Relaxed structures from a DFT study of interstitial Cr in AlAs (F-43m)

They can include metastable forms and reference structures, such as a clean host or a free molecule. Learned potentials proposed many of the starting structures, and made any amorphous part.

A periodic cell (Al27As27Cr, charge +4, atomic moments summing to 2.1 μB), relaxed in r2SCAN:
55
Lattice="-8.5181 0 8.5181 0 8.5181 8.5181 -8.5181 8.5181 0" pbc="T T T"
Al -0.073 0.084 0.094
Al -2.773 2.79 0.065
Al -5.679 5.682 0.17
Al -2.771 0.087 2.746
Al -0.072 2.788 2.768
Al -5.669 2.847 2.857
Al -8.504 5.672 2.875
Al -2.853 5.667 2.864
Al -5.685 8.506 2.883
As -4.262 4.248 4.271
As -7.099 7.082 4.276
As -9.933 9.932 4.284
Al -5.682 0.127 5.683
Al -8.497 2.844 5.684
Al -2.853 2.842 5.674
Al -11.226 5.689 5.673
Al -5.676 5.671 5.681
Al -0.13 5.692 5.687
Al -8.507 8.503 5.677
Al -2.845 8.509 5.688
Al -5.678 11.244 5.678
As -7.094 4.25 7.095
As -9.928 7.109 7.124
As -4.255 7.084 7.088
As -12.753 9.938 7.119
As -7.116 9.924 7.108
As -9.945 12.747 7.106
Al -5.681 2.846 8.498
Al -8.501 5.667 8.495
Al -2.848 5.675 8.488
Al -11.351 8.524 8.539
Al -5.668 8.507 8.482
Al -8.521 11.351 8.526
As -9.94 4.29 9.938
As -7.121 7.12 9.902
As -9.941 9.941 9.937
As -4.296 9.94 9.924
As -12.752 12.751 9.909
As -9.936 15.567 9.943
As -12.755 7.119 9.98
As -15.575 9.939 9.954
As -7.122 12.749 9.97
Al -5.678 5.68 11.191
Al -8.526 8.53 11.334
Al -11.352 11.354 11.352
As -9.947 7.112 12.758
As -12.752 9.925 12.771
As -7.119 9.938 12.757
As -9.928 12.746 12.775
As -15.602 12.766 12.762
As -12.762 15.586 12.757
Cr -14.19 14.207 14.189
As -9.936 9.937 15.599
As -12.787 12.772 15.649
As -15.613 15.582 15.644

A periodic cell (Al27As27Cr, charge +4, atomic moments summing to 3.2 μB), relaxed in r2SCAN:
55
Lattice="-8.5181 0 8.5181 0 8.5181 8.5181 -8.5181 8.5181 0" pbc="T T T"
Al -2.813 2.817 0.008
Al -5.716 5.712 0.009
Al -2.807 0.006 2.811
Al -5.672 2.849 2.847
Al -0.005 2.815 2.815
Al -8.511 5.713 2.805
Al -2.85 5.684 2.851
As -4.259 4.245 4.262
As -7.091 7.088 4.262
As -9.94 9.931 4.27
Al -8.514 8.52 5.645
Al -5.71 0.007 5.713
Al -8.513 2.816 5.708
Al -2.844 2.848 5.675
Al -5.668 5.685 5.672
Al -0.007 5.712 5.717
Al -11.237 5.801 5.803
Al -5.806 11.244 5.806
As -7.09 4.257 7.091
As -4.257 7.087 7.093
As -12.769 9.933 7.096
As -9.941 12.759 7.098
As -9.871 7.152 7.168
As -7.154 9.868 7.161
Al -8.517 0.004 8.52
Al -5.706 2.816 8.515
Al -8.518 5.633 8.52
Al -2.802 5.713 8.514
Al -11.397 8.519 8.524
Al -5.636 8.52 8.517
Al -8.518 11.386 8.521
As -9.946 4.257 9.949
As -12.778 7.087 9.947
As -7.167 7.155 9.87
As -15.628 9.928 9.928
As -9.88 9.868 9.882
As -4.265 9.932 9.945
As -7.095 12.759 9.944
As -9.927 15.622 9.93
As -12.768 12.764 9.991
Al -5.802 5.803 11.236
Al -11.232 11.244 11.233
Al -14.228 8.527 11.33
Al -8.522 8.52 11.4
As -9.946 7.087 12.779
As -7.095 9.932 12.772
As -12.776 10 12.78
As -15.566 12.764 12.787
Cr -12.779 12.774 12.779
As -9.99 12.765 12.773
As -12.775 15.556 12.781
Al -11.327 8.527 14.229
As -9.927 9.927 15.631
As -12.785 12.764 15.566
As -15.627 15.621 15.628

A periodic cell (Al27As27Cr, charge +2, atomic moments summing to 3.3 μB), relaxed in r2SCAN:
55
Lattice="-8.5181 0 8.5181 0 8.5181 8.5181 -8.5181 8.5181 0" pbc="T T T"
Al -8.502 8.508 0.013
Al -2.799 0.058 2.83
Al -5.688 8.434 2.83
Al -5.669 2.852 2.854
Al -2.813 5.639 2.853
As -4.243 4.249 4.274
As -7.107 7.048 4.279
As -9.901 9.964 4.282
Al -5.69 0.058 5.715
Al -5.673 5.641 5.694
Al -2.799 8.435 5.715
Al -8.504 8.503 5.655
Al -11.334 11.369 5.694
Al -11.282 5.837 5.772
Al -5.728 11.176 5.775
As -7.098 4.236 7.113
As -4.255 7.05 7.124
As -12.749 9.963 7.123
As -9.908 12.773 7.116
As -9.872 7.142 7.166
As -7.128 9.866 7.159
Al -11.316 2.811 8.515
Al -8.504 5.629 8.53
Al -11.384 8.503 8.53
Al -5.62 8.505 8.531
Al -14.208 11.329 8.547
Al -8.503 11.363 8.532
Al -11.313 14.202 8.549
Al -5.691 14.2 8.515
As -9.908 4.235 9.95
As -12.749 7.048 9.94
As -7.14 7.149 9.892
As -9.879 9.867 9.904
As -4.257 9.964 9.94
As -7.096 12.773 9.948
As -15.59 9.896 9.955
As -12.757 12.76 10.01
As -9.932 15.639 9.952
Al -5.732 5.84 11.285
Al -11.283 11.177 11.286
Al -16.984 11.328 11.348
Al -8.541 14.202 11.341
Al -8.503 8.506 11.41
As -9.899 7.049 12.785
As -12.763 9.847 12.791
As -7.105 9.966 12.781
As -15.511 12.756 12.801
Cr -12.766 12.77 12.789
As -10.018 12.758 12.779
As -12.765 15.692 12.787
Al -8.541 11.33 14.233
Al -16.984 14.202 14.241
As -9.934 9.897 15.626
As -12.77 12.757 15.568
As -15.591 15.637 15.63

A periodic cell (Al27As27Cr), relaxed in r2SCAN:
55
Lattice="-8.5181 0 8.5181 0 8.5181 8.5181 -8.5181 8.5181 0" pbc="T T T"
Al -2.841 5.676 2.843
Al -8.505 11.354 2.849
As -4.259 4.254 4.261
As -7.1 7.096 4.256
As -9.936 9.937 4.264
Al -11.335 5.707 5.706
Al -5.677 5.677 5.678
Al -8.521 8.506 5.671
Al -5.717 11.317 5.721
Al -11.354 11.354 5.684
Al -8.506 14.197 5.694
As -7.094 4.254 7.096
As -9.927 7.095 7.112
As -4.254 7.095 7.1
As -12.775 9.937 7.102
As -7.109 9.911 7.114
As -9.933 12.774 7.105
Al -8.519 0.011 8.519
Al -8.516 5.655 8.522
Al -11.369 8.505 8.518
Al -5.665 8.505 8.525
Al -14.191 11.354 8.53
Al -8.518 11.355 8.521
Al -2.844 11.355 8.51
Al -11.343 14.198 8.531
Al -5.693 14.199 8.51
As -9.94 4.254 9.945
As -12.782 7.095 9.94
As -7.105 7.095 9.933
As -15.618 9.943 9.938
As -9.924 9.91 9.93
As -4.26 9.938 9.94
As -7.103 12.775 9.937
As -9.933 15.633 9.933
As -12.763 12.783 9.953
Al -5.698 5.704 11.339
Al -11.319 11.317 11.319
Al -8.531 14.199 11.346
Al -14.202 8.525 11.355
Al -8.513 8.505 11.373
Al -5.682 11.354 11.356
Al -11.354 17.028 11.359
As -9.937 7.094 12.784
As -7.099 9.938 12.778
As -12.78 9.954 12.776
As -15.6 12.784 12.793
Cr -12.779 12.799 12.777
As -9.955 12.787 12.763
As -12.777 15.612 12.781
Al -11.354 8.525 14.201
Al -8.53 11.356 14.192
Al -14.199 17.028 14.203
As -9.94 9.944 15.617
As -12.793 12.786 15.605
As -15.624 15.632 15.625

A periodic cell (Al27As27Cr, atomic moments summing to 1.9 μB), relaxed in r2SCAN:
55
Lattice="-8.5181 0 8.5181 0 8.5181 8.5181 -8.5181 8.5181 0" pbc="T T T"
Al -2.826 0.03 2.841
Al -2.833 5.668 2.844
Al -5.682 8.507 2.842
As -4.259 4.255 4.262
As -7.111 7.081 4.252
As -9.918 9.951 4.27
Al -5.687 0.031 5.682
Al -11.346 5.743 5.691
Al -5.685 5.669 5.678
Al -8.526 8.493 5.667
Al -2.837 8.507 5.68
Al -11.347 11.362 5.684
Al -5.749 11.278 5.761
As -7.107 4.249 7.093
As -9.931 7.091 7.113
As -4.255 7.079 7.099
As -7.123 9.873 7.14
As -12.77 9.952 7.103
As -9.92 12.774 7.104
Al -8.517 0.017 8.517
Al -8.517 5.652 8.522
Al -11.387 8.492 8.509
Al -5.646 8.491 8.536
Al -8.519 11.348 8.524
Al -14.19 11.362 8.526
Al -11.333 14.189 8.528
Al -5.701 14.189 8.511
As -9.929 4.247 9.948
As -12.781 7.079 9.941
As -7.106 7.093 9.931
As -15.606 9.943 9.94
As -9.916 9.877 9.911
As -4.264 9.952 9.939
As -12.757 12.782 9.948
As -7.115 12.776 9.938
As -9.941 15.648 9.93
Al -5.689 5.737 11.347
Al -11.292 11.289 11.285
Al -8.55 14.199 11.333
Al -8.511 8.494 11.379
Al -17.003 11.355 11.372
Al -5.688 11.362 11.357
As -9.979 12.781 12.747
As -9.926 7.078 12.79
As -12.779 9.958 12.781
As -7.116 9.952 12.773
As -15.573 12.771 12.81
Cr -12.782 12.818 12.776
As -12.779 15.691 12.775
Al -8.55 11.359 14.186
Al -17.002 14.193 14.225
As -9.947 9.945 15.614
As -12.801 12.779 15.601
As -15.611 15.645 15.625
Al -11.364 11.363 17.03

A periodic cell (Al27As27Cr, atomic moments summing to 3.5 μB), relaxed in r2SCAN:
55
Lattice="-8.5181 0 8.5181 0 8.5181 8.5181 -8.5181 8.5181 0" pbc="T T T"
Al -2.843 5.673 2.851
Al -8.519 11.355 2.853
As -4.259 4.248 4.262
As -7.094 7.091 4.255
As -9.938 9.932 4.264
Al -5.671 5.674 5.677
Al -8.512 8.504 5.655
Al -11.352 11.35 5.686
Al -8.522 14.19 5.711
Al -11.281 5.735 5.761
Al -5.777 11.3 5.763
As -7.094 4.258 7.092
As -9.896 7.124 7.141
As -4.246 7.092 7.092
As -12.775 9.932 7.099
As -7.125 9.885 7.138
As -9.932 12.766 7.104
Al -8.512 0.013 8.527
Al -8.511 5.643 8.527
Al -11.385 8.503 8.524
Al -5.643 8.495 8.519
Al -14.188 11.356 8.515
Al -8.518 11.356 8.518
Al -2.842 11.351 8.523
Al -11.329 14.19 8.511
Al -5.704 14.197 8.522
As -9.943 4.257 9.948
As -12.784 7.091 9.947
As -7.129 7.125 9.909
As -9.902 9.886 9.91
As -4.262 9.936 9.94
As -15.612 9.958 9.944
As -12.76 12.802 9.912
As -7.104 12.768 9.936
As -9.933 15.631 9.928
Al -5.749 5.725 11.287
Al -11.28 11.297 11.258
Al -8.519 14.197 11.334
Al -14.2 8.524 11.357
Al -8.52 8.495 11.394
Al -5.683 11.351 11.356
Al -11.351 17.03 11.352
As -9.944 7.09 12.794
As -7.099 9.936 12.776
As -12.776 9.968 12.78
As -15.64 12.802 12.797
Cr -12.797 12.813 12.762
As -9.943 12.789 12.77
As -12.772 15.625 12.782
Al -11.353 8.523 14.203
Al -8.52 11.351 14.194
Al -14.204 17.029 14.204
As -9.938 9.946 15.621
As -12.785 12.789 15.62
As -15.626 15.632 15.626

A periodic cell (Al27As27Cr, charge -2, atomic moments summing to 2.9 μB), relaxed in r2SCAN:
55
Lattice="-8.5181 0 8.5181 0 8.5181 8.5181 -8.5181 8.5181 0" pbc="T T T"
Al -2.79 0.002 2.791
Al -0.013 2.819 2.808
As -4.242 4.241 4.249
As -7.088 7.077 4.245
As -9.917 9.927 4.248
Al -5.665 5.658 5.67
Al -8.507 8.495 5.669
Al -11.34 11.334 5.677
Al -5.674 11.327 5.661
Al -8.494 14.188 5.697
As -7.089 4.243 7.092
As -9.931 7.089 7.084
As -4.24 7.076 7.092
As -12.77 9.922 7.086
As -7.087 9.916 7.091
As -9.915 12.754 7.095
Al -11.331 2.822 8.523
Al -8.502 5.678 8.507
Al -11.352 8.501 8.503
Al -5.664 8.494 8.512
Al -0.031 8.523 8.541
Al -14.179 11.336 8.512
Al -8.504 11.329 8.516
Al -11.337 14.167 8.513
Al -5.696 14.203 8.508
As -9.93 4.265 9.922
As -12.77 7.089 9.926
As -7.076 7.085 9.934
As -15.612 9.931 9.933
As -9.918 9.906 9.936
As -4.246 9.932 9.919
As -12.76 12.757 9.934
As -7.087 12.758 9.927
As -9.925 15.593 9.927
Al -14.188 8.498 11.343
Al -11.34 11.332 11.347
Al -8.51 14.17 11.343
Al -11.347 5.674 11.352
Al -8.488 8.494 11.367
Al -5.67 11.334 11.35
Al -14.156 14.187 11.359
As -15.646 12.732 12.723
As -12.709 15.691 12.7
As -9.92 7.082 12.777
As -12.765 9.918 12.763
As -7.072 9.919 12.783
As -9.933 12.762 12.764
Al -11.343 8.496 14.185
Al -8.506 11.338 14.18
Cr -14.18 14.198 14.185
Al -11.353 14.203 14.159
Al -14.177 16.983 14.199
As -9.938 9.937 15.603
As -12.745 12.741 15.636
As -15.67 15.686 15.669

A periodic cell (Al27As27Cr, charge -1, atomic moments summing to 0.3 μB), relaxed in r2SCAN:
55
Lattice="-8.5181 0 8.5181 0 8.5181 8.5181 -8.5181 8.5181 0" pbc="T T T"
Al -5.684 2.851 2.837
Al -2.835 5.665 2.835
Al -2.846 0.031 2.851
Al -5.659 8.47 2.861
As -4.258 4.264 4.263
As -7.116 7.082 4.274
As -9.926 9.955 4.27
Al -5.669 0.029 5.674
Al -11.352 5.731 5.692
Al -5.683 5.665 5.688
Al -8.52 8.51 5.677
Al -2.863 8.471 5.659
Al -5.685 11.286 5.7
Al -11.351 11.366 5.688
As -7.104 4.23 7.106
As -9.926 7.098 7.11
As -4.27 7.085 7.114
As -7.106 9.92 7.117
As -12.768 9.954 7.109
As -9.926 12.792 7.11
Al -8.521 0.008 8.518
Al -8.515 5.647 8.524
Al -11.365 8.51 8.517
Al -5.665 8.509 8.528
Al -8.516 11.354 8.522
Al -11.353 14.2 8.546
Al -14.184 11.344 8.557
As -9.932 4.23 9.936
As -12.765 7.086 9.924
As -7.105 7.099 9.936
As -9.924 9.921 9.93
As -4.265 9.957 9.933
As -7.109 12.795 9.932
As -9.944 15.646 9.942
As -15.6 9.912 9.957
As -12.761 12.784 9.965
Al -11.353 11.286 11.34
Al -5.682 5.726 11.35
Al -8.512 8.509 11.37
Al -16.996 11.348 11.371
Al -8.55 14.202 11.356
As -9.922 7.082 12.768
As -12.781 9.915 12.775
As -7.108 9.957 12.773
As -15.58 12.781 12.797
Cr -12.781 12.818 12.776
As -9.978 12.787 12.757
As -12.777 15.659 12.778
Al -8.559 11.352 14.186
Al -17.004 14.196 14.202
As -9.959 9.916 15.597
As -12.797 12.791 15.591
As -15.614 15.646 15.613
Al -11.371 11.349 17.001
Al -14.203 14.205 17.012

A periodic cell (Al27As27Cr, charge -1, atomic moments summing to 3.1 μB), relaxed in r2SCAN:
55
Lattice="-8.5181 0 8.5181 0 8.5181 8.5181 -8.5181 8.5181 0" pbc="T T T"
Al -2.84 5.666 2.843
Al -11.343 8.528 2.843
Al -5.679 8.508 2.845
Al -8.505 11.354 2.861
As -4.26 4.247 4.263
As -7.1 7.082 4.252
As -9.929 9.944 4.267
Al -5.681 0.008 5.681
Al -5.678 5.668 5.681
Al -11.311 5.761 5.704
Al -8.523 8.492 5.656
Al -2.842 8.51 5.679
Al -11.347 11.353 5.691
Al -8.506 14.182 5.7
Al -5.764 11.285 5.752
As -7.098 4.247 7.098
As -9.912 7.11 7.13
As -4.252 7.083 7.102
As -12.776 9.943 7.105
As -7.126 9.878 7.135
As -9.93 12.772 7.112
Al -8.517 0.007 8.517
Al -8.518 5.64 8.525
Al -11.386 8.495 8.518
Al -5.645 8.494 8.532
Al -8.519 11.35 8.524
Al -14.179 11.362 8.534
Al -11.338 14.185 8.533
Al -5.696 14.182 8.503
As -9.939 4.244 9.944
As -12.786 7.081 9.94
As -7.12 7.108 9.92
As -15.611 9.947 9.943
As -9.911 9.884 9.917
As -4.254 9.945 9.939
As -12.761 12.793 9.945
As -7.106 12.776 9.929
As -9.934 15.64 9.93
Al -5.717 5.749 11.336
Al -11.278 11.294 11.295
Al -5.688 11.354 11.349
Al -8.533 14.192 11.336
Al -8.514 8.493 11.39
As -9.939 7.081 12.789
As -7.106 9.946 12.777
As -12.781 9.959 12.781
As -15.618 12.786 12.794
Cr -12.786 12.836 12.779
As -9.941 12.8 12.755
As -12.775 15.685 12.772
Al -8.535 11.362 14.18
As -9.942 9.949 15.61
As -12.794 12.788 15.602
As -15.619 15.636 15.619
Al -11.371 11.36 17.023

A periodic cell (Al27As27Cr, charge +1, atomic moments summing to 3.9 μB), relaxed in r2SCAN:
55
Lattice="-8.5181 0 8.5181 0 8.5181 8.5181 -8.5181 8.5181 0" pbc="T T T"
Al -2.812 2.812 0.017
Al -5.676 5.673 0.018
Al -8.503 8.501 0.014
Al -8.501 5.673 2.841
Al -11.33 8.515 2.841
Al -5.675 8.489 2.841
Al -8.505 11.328 2.84
Al -5.662 2.829 2.855
Al -2.825 5.659 2.855
As -4.244 4.247 4.273
As -7.083 7.08 4.275
As -9.923 9.93 4.275
Al -8.503 2.812 5.703
Al -5.663 5.66 5.69
Al -14.193 8.514 5.703
Al -8.5 8.505 5.665
Al -2.812 8.491 5.703
Al -11.343 11.346 5.691
Al -8.504 14.193 5.705
Al -11.255 5.76 5.782
Al -5.743 11.256 5.771
As -7.082 4.245 7.107
As -4.246 7.08 7.109
As -12.759 9.93 7.11
As -7.118 9.887 7.149
As -9.923 12.763 7.11
As -9.874 7.132 7.161
Al -8.503 5.628 8.531
Al -11.371 8.505 8.534
Al -5.633 8.505 8.529
Al -14.194 11.33 8.527
Al -8.503 11.366 8.532
Al -11.33 14.192 8.527
As -7.136 7.137 9.898
As -15.602 9.918 9.949
As -9.888 9.888 9.917
As -12.768 12.77 9.948
As -9.921 15.608 9.95
As -9.925 4.245 9.954
As -12.759 7.079 9.953
As -4.246 9.931 9.953
As -7.082 12.762 9.953
Al -5.756 5.763 11.277
Al -11.269 11.258 11.292
Al -8.506 8.506 11.401
As -9.923 7.08 12.788
As -12.764 9.915 12.791
As -7.082 9.932 12.788
As -15.603 12.768 12.785
Cr -12.768 12.791 12.791
As -9.925 12.768 12.794
As -12.763 15.616 12.788
As -9.921 9.919 15.632
As -12.759 12.767 15.631
As -15.601 15.608 15.632

A periodic cell (Al27As27Cr, charge +3, atomic moments summing to 2.7 μB), relaxed in r2SCAN:
55
Lattice="-8.5181 0 8.5181 0 8.5181 8.5181 -8.5181 8.5181 0" pbc="T T T"
Al -0.083 0.079 0.073
Al -2.786 2.8 0.057
Al -5.669 5.676 0.134
Al -2.766 0.08 2.757
Al -0.066 2.792 2.77
Al -5.668 2.846 2.859
Al -8.49 5.673 2.866
Al -2.853 5.667 2.859
Al -5.677 8.494 2.865
As -4.26 4.256 4.265
As -7.087 7.086 4.27
As -9.927 9.93 4.293
Al -5.679 0.123 5.679
Al -8.5 2.846 5.689
Al -2.854 2.848 5.673
Al -11.224 5.674 5.69
Al -5.676 5.667 5.682
Al -0.135 5.676 5.671
Al -8.492 8.493 5.682
Al -2.858 8.498 5.684
Al -5.675 11.247 5.684
As -7.093 4.255 7.097
As -9.918 7.114 7.124
As -4.265 7.089 7.092
As -12.755 9.941 7.12
As -7.109 9.922 7.115
As -9.953 12.753 7.117
Al -5.686 2.847 8.503
Al -8.499 5.667 8.504
Al -2.862 5.677 8.497
Al -11.342 8.521 8.534
Al -5.673 8.497 8.5
Al -8.516 11.35 8.524
As -9.939 4.287 9.936
As -7.122 7.118 9.922
As -15.585 9.929 9.947
As -9.938 9.95 9.937
As -4.286 9.937 9.929
As -12.761 12.753 9.923
As -9.934 15.567 9.942
As -12.751 7.113 9.959
As -7.107 12.751 9.959
Al -5.686 5.678 11.221
Al -8.533 8.527 11.344
Al -11.353 11.35 11.359
As -9.953 7.118 12.755
As -12.762 9.921 12.766
As -7.117 9.941 12.759
As -15.617 12.747 12.78
As -9.917 12.752 12.766
As -12.735 15.596 12.758
Cr -14.212 14.264 14.178
As -9.947 9.938 15.589
As -12.77 12.76 15.622
As -15.636 15.595 15.657

A periodic cell (Al27As27Cr, charge +3, atomic moments summing to 2.7 μB), relaxed in r2SCAN:
55
Lattice="-8.5181 0 8.5181 0 8.5181 8.5181 -8.5181 8.5181 0" pbc="T T T"
Al -8.609 11.215 2.937
As -4.228 4.226 4.229
As -7.067 7.072 4.226
As -9.961 9.85 4.296
Al -5.609 5.692 5.644
Al -8.441 8.492 5.654
Al -11.32 11.367 5.655
As -9.976 7.14 7.005
As -12.682 9.857 7.016
As -7.059 4.23 7.123
As -4.214 7.083 7.065
As -7.071 9.916 7.08
As -9.893 12.743 7.08
Al -8.606 5.783 8.369
Al -14.04 11.227 8.369
Al -2.793 5.689 8.459
Al -11.326 8.498 8.537
Al -5.609 8.499 8.46
Al -8.47 11.339 8.504
As -9.854 4.223 9.917
Cr -7.071 4.232 9.92
As -7.06 7.024 9.916
As -12.747 7.069 9.908
As -9.895 9.919 9.905
As -4.229 9.915 9.925
As -15.582 9.978 9.915
As -12.791 12.747 9.912
As -7.062 12.754 9.913
As -9.893 15.589 9.918
Al -5.651 11.34 11.322
Al -8.471 14.163 11.323
Al -11.32 17.009 11.295
Al -11.328 5.688 11.366
Al -14.128 8.493 11.363
Al -8.512 8.5 11.365
Al -11.312 11.301 11.364
Al -14.038 14.295 11.457
As -7.052 9.92 12.746
As -15.584 12.739 12.702
As -9.895 12.762 12.745
As -9.909 7.084 12.759
As -12.727 9.904 12.762
As -12.676 15.655 12.823
Al -8.515 5.688 14.178
Al -11.32 8.489 14.172
Al -5.684 8.497 14.178
Al -14.127 11.296 14.181
Al -8.513 11.303 14.162
Al -11.325 14.121 14.172
As -9.911 9.906 15.577
As -12.747 12.756 15.599
As -15.576 15.587 15.6
Al -8.515 8.493 16.977
Al -11.331 11.295 16.978
Al -14.169 14.162 17.021

A periodic cell (Al27As27Cr, charge +2, atomic moments summing to 3.2 μB), relaxed in r2SCAN:
55
Lattice="-8.5181 0 8.5181 0 8.5181 8.5181 -8.5181 8.5181 0" pbc="T T T"
Al -2.8 2.807 0.022
Al -8.485 8.493 0.009
Al -5.563 2.809 2.848
Al -2.796 5.622 2.846
Al -8.496 5.76 2.843
Al -11.326 8.49 2.845
Al -5.66 8.493 2.836
Al -8.49 11.312 2.845
As -4.221 4.236 4.284
As -7.054 7.074 4.278
As -9.909 9.896 4.257
Al -5.644 5.646 5.694
Al -11.391 5.728 5.743
Al -14.132 8.443 5.724
Al -8.497 8.491 5.673
Al -2.813 8.477 5.688
Al -11.32 11.307 5.669
Al -5.668 11.323 5.667
Al -8.491 14.138 5.67
Al -8.493 2.81 5.78
As -7.055 4.236 7.118
As -9.887 7.064 7.113
As -4.236 7.074 7.101
As -12.75 9.914 7.099
As -7.061 9.886 7.089
As -9.933 12.75 7.09
Al -8.487 11.331 8.427
Al -8.492 5.626 8.538
Al -14.111 5.724 8.466
Al -11.375 8.443 8.479
Al -5.652 8.476 8.524
Al -14.18 11.307 8.528
Al -11.343 14.167 8.507
As -9.903 4.216 9.949
As -7.057 7.045 9.931
As -15.593 9.901 9.942
As -9.925 9.852 9.934
As -4.223 9.891 9.932
As -12.763 12.751 9.917
As -7.033 12.762 9.908
As -9.929 15.593 9.918
As -12.739 7.062 9.969
Cr -8.511 11.38 11.342
Al -8.487 8.381 11.37
Al -11.43 11.337 11.37
Al -14.182 14.141 11.36
As -9.924 7.044 12.799
As -12.763 9.886 12.793
As -7.062 9.866 12.798
As -15.594 12.735 12.773
As -9.946 12.762 12.825
As -12.763 15.582 12.757
As -9.925 9.891 15.635
As -12.751 12.717 15.619
As -15.614 15.578 15.61

A periodic cell (Al27As27Cr, charge +1, atomic moments summing to 3.7 μB), relaxed in r2SCAN:
55
Lattice="-8.5181 0 8.5181 0 8.5181 8.5181 -8.5181 8.5181 0" pbc="T T T"
Al -2.828 2.842 0.025
Al -5.714 5.719 0.004
Al -8.465 8.469 0.009
Al -8.469 5.719 2.759
Al -5.718 8.474 2.755
As -4.249 4.258 4.222
As -7.089 7.098 4.232
As -9.932 9.941 4.219
Al -8.448 2.843 5.647
Al -2.832 2.835 5.639
Al -5.661 5.671 5.639
Al -11.354 5.75 5.639
Al -8.517 8.526 5.635
Al -2.835 8.467 5.641
Al -5.736 11.366 5.638
As -7.08 4.277 7.073
As -9.924 7.116 7.068
As -4.262 7.1 7.068
As -12.769 9.941 7.058
As -7.102 9.939 7.064
As -9.937 12.776 7.057
Al -5.662 2.838 8.473
Al -8.508 5.691 8.48
Al -2.832 5.674 8.469
Al -11.354 8.525 8.476
Al -5.68 8.522 8.478
Al -8.521 11.361 8.474
As -9.918 4.277 9.907
As -12.758 7.098 9.902
As -7.095 7.111 9.897
As -9.926 9.935 9.893
As -4.263 9.934 9.903
As -15.61 9.955 9.898
As -12.783 12.797 9.89
As -7.09 12.765 9.9
As -9.944 15.615 9.899
Al -8.519 2.84 11.325
Al -11.349 5.672 11.329
Al -5.681 5.691 11.312
Al -8.513 8.521 11.317
Al -2.831 8.527 11.321
Al -11.353 11.365 11.259
Al -5.666 11.356 11.329
As -9.925 7.099 12.734
As -12.821 9.904 12.692
As -7.087 9.932 12.734
As -15.623 12.797 12.726
As -9.893 12.828 12.703
As -12.782 15.633 12.723
Al -8.523 5.673 14.162
Al -5.665 8.524 14.16
Cr -11.347 11.354 14.156
As -9.879 9.901 15.631
As -12.807 12.826 15.616
As -15.609 15.617 15.565

A periodic cell (Al27As27Cr, atomic moments summing to 3.4 μB), relaxed in r2SCAN:
55
Lattice="-8.5181 0 8.5181 0 8.5181 8.5181 -8.5181 8.5181 0" pbc="T T T"
Al -2.819 5.633 2.831
Al -5.656 8.49 2.838
Al -8.497 11.323 2.827
Al -5.682 2.8 2.891
As -9.929 9.91 4.245
As -4.241 4.231 4.258
As -7.074 7.064 4.253
Al -8.541 8.448 5.636
Al -5.661 5.636 5.679
Al -2.817 8.47 5.668
Al -11.355 11.311 5.675
Al -8.494 14.148 5.673
As -7.079 4.215 7.088
As -9.918 7.059 7.09
As -4.244 7.069 7.088
As -12.765 9.891 7.089
As -7.158 9.876 7.066
As -9.938 12.749 7.079
Al -8.499 5.627 8.503
Al -14.155 5.686 8.508
Al -11.355 8.462 8.505
Al -5.666 8.453 8.503
Al -14.178 11.31 8.508
Al -8.586 11.309 8.526
Cr -5.682 11.35 8.483
Al -11.358 14.153 8.505
Al -8.508 17.009 8.507
As -9.928 4.216 9.919
As -7.09 7.047 9.932
As -15.601 9.9 9.932
As -9.944 9.875 9.942
As -12.763 12.735 9.927
As -9.934 15.585 9.914
As -12.756 7.067 9.953
As -4.227 9.884 9.977
As -7.14 12.776 9.969
Al -8.504 8.464 11.349
Al -11.346 11.317 11.347
Al -14.185 14.139 11.346
Al -8.534 14.195 11.371
Al -11.322 16.969 11.376
As -9.912 7.048 12.768
As -12.74 9.896 12.772
As -7.098 9.883 12.786
As -15.589 12.722 12.785
As -9.914 12.739 12.753
As -12.776 15.583 12.751
Al -11.304 14.205 14.132
Al -14.124 11.306 14.192
Al -8.503 11.32 14.187
Al -14.183 16.982 14.199
As -9.925 9.901 15.592
As -12.71 12.859 15.558
As -15.617 15.582 15.616
Al -11.346 11.318 16.989

A periodic cell (Al27As27Cr, atomic moments summing to 2.1 μB), relaxed in r2SCAN:
55
Lattice="-8.5181 0 8.5181 0 8.5181 8.5181 -8.5181 8.5181 0" pbc="T T T"
Al -2.824 5.623 2.837
Al -8.531 5.695 2.848
Al -5.655 8.486 2.835
Al -8.499 11.321 2.826
As -4.257 4.212 4.247
As -9.93 9.911 4.247
As -7.069 7.066 4.255
Al -11.312 5.691 5.627
Al -8.528 8.458 5.638
Al -5.66 5.63 5.676
Al -2.818 8.464 5.67
Al -11.355 11.317 5.676
Al -8.499 14.139 5.679
As -7.08 4.214 7.088
As -9.911 7.064 7.094
As -4.245 7.062 7.087
As -12.764 9.889 7.09
As -7.134 9.883 7.073
As -9.929 12.733 7.096
Al -8.498 5.627 8.508
Al -14.167 5.697 8.522
Al -11.345 8.471 8.51
Al -5.67 8.455 8.51
Al -14.181 11.307 8.51
Cr -5.686 11.367 8.475
Al -11.356 14.148 8.505
Al -8.509 17.007 8.503
Al -8.556 11.301 8.553
As -9.928 4.217 9.922
As -7.092 7.051 9.934
As -15.603 9.895 9.932
As -12.765 12.733 9.928
As -9.939 15.589 9.911
As -12.746 7.067 9.952
As -9.938 9.88 9.952
As -4.223 9.886 9.95
As -7.135 12.797 9.961
Al -14.19 14.139 11.345
Al -8.508 8.46 11.354
Al -11.345 11.318 11.35
Al -5.701 11.307 11.366
Al -11.327 16.975 11.369
As -9.918 7.039 12.775
As -12.739 9.892 12.772
As -7.102 9.887 12.773
As -15.594 12.723 12.783
As -9.919 12.747 12.758
As -12.782 15.584 12.753
Al -14.123 11.308 14.178
Al -8.503 11.32 14.182
Al -14.19 16.992 14.192
As -9.923 9.902 15.588
As -12.724 12.835 15.57
As -15.615 15.581 15.609
Al -11.335 11.315 16.994
